Relaxed structures: Ag2BrI

Films of Ag2BrI with (100) faces were cut to different thicknesses. Each has the bulk's composition, and bare surfaces. Indices refer to the conventional cell of the ordered crystal (C2/m). On the cubic axes of the simpler crystal in which Br and I aren't told apart, (100) is of the type {110}. The in-plane lattice was held at the bulk's, and all atoms relaxed.

Ag2BrI (C2/m), relaxed in PBE (VASP):
{"group": "C2/m", "cell": {"a": 14.103, "b": 4.278, "c": 11.919, "beta": 114.94}, "sites": [["Ag", "4i", 0.0096, 0, 0.2608], ["Ag", "4i", 0.1621, 0.5, 0.5761], ["Ag", "4i", 0.1695, 0.5, 0.0892], ["Br", "2c", 0, 0, 0.5], ["Br", "4i", 0.1641, 0.5, 0.3429], ["I", "2a", 0, 0, 0], ["I", "4i", 0.1667, 0.5, 0.8226]]}

The (100) surface of Ag2BrI (C2/m), 6.4 Å film, relaxed in PBE (VASP) (doubtful: the cells may differ in a second way, such as a distortion that only some of them made, so their differences needn't come from the stated change):
12
Lattice="11.9186 0 0 0 4.2775 0 0 0 17.3347" pbc="T T F"
I 11.45 0 5.624
Br 6.291 0 6.463
Ag 8.954 0 6.654
Ag 1.135 0 7.766
Ag 6.116 2.139 8.089
I 2.974 2.139 8.667
Br 8.933 2.139 8.667
Ag 11.749 2.139 9.246
Ag 4.812 0 9.569
Ag 8.911 0 10.681
Br 11.575 0 10.872
I 6.415 0 11.711

The (100) surface of Ag2BrI (C2/m), 12.8 Å film, relaxed in PBE (VASP) (doubtful: the cells may differ in a second way, such as a distortion that only some of them made, so their differences needn't come from the stated change):
24
Lattice="11.9186 0 0 0 4.2775 0 0 0 23.7289" pbc="T T F"
I 11.8 0 5.865
Br 6.62 0 6.371
Ag 9.178 0 6.813
Ag 11.158 2.139 7.681
Ag 6.018 2.139 7.985
Ag 1.243 0 8.435
I 3.159 2.139 8.514
Br 8.867 2.139 8.968
Br 11.735 0 10.727
I 6.055 0 10.811
Ag 3.06 0 10.893
Ag 8.931 0 11.044
Ag 11.908 2.139 12.685
Ag 5.861 2.139 12.836
I 2.866 2.139 12.918
Br 9.104 2.139 13.002
Br 0.054 0 14.761
I 5.761 0 15.215
Ag 7.678 2.139 15.294
Ag 2.902 0 15.744
Ag 9.681 0 16.048
Ag 11.661 2.139 16.916
Br 2.3 2.139 17.358
I 9.039 2.139 17.864

The (100) surface of Ag2BrI (C2/m), 19.2 Å film, relaxed in PBE (VASP) (doubtful: the cells may differ in a second way, such as a distortion that only some of them made, so their differences needn't come from the stated change):
36
Lattice="11.9186 0 0 0 4.2775 0 0 0 30.1232" pbc="T T F"
I 11.798 0 5.883
Br 6.632 0 6.044
Ag 9.145 0 6.832
Ag 5.811 2.139 7.458
Ag 11.105 2.139 7.696
Ag 1.183 0 8.461
I 3.169 2.139 8.47
Br 8.715 2.139 8.824
Br 11.684 0 10.718
Ag 3.116 0 10.772
I 6.064 0 10.856
Ag 8.936 0 10.95
I 2.775 2.139 12.824
Ag 6.005 2.139 12.858
Ag 11.842 2.139 12.943
Br 9.093 2.139 13.043
Ag 2.896 0 15.067
I 5.947 0 15.062
Ag 8.998 0 15.056
Br 11.906 0 15.062
Br 2.801 2.139 17.08
Ag 0.052 2.139 17.18
Ag 5.889 2.139 17.266
I 9.119 2.139 17.299
Ag 2.958 0 19.173
I 5.83 0 19.267
Br 0.21 0 19.406
Ag 8.778 0 19.351
Br 3.179 2.139 21.299
Ag 10.711 0 21.662
I 8.725 2.139 21.653
Ag 0.789 2.139 22.427
Ag 6.083 2.139 22.666
Ag 2.749 0 23.292
Br 5.262 0 24.079
I 0.096 0 24.24
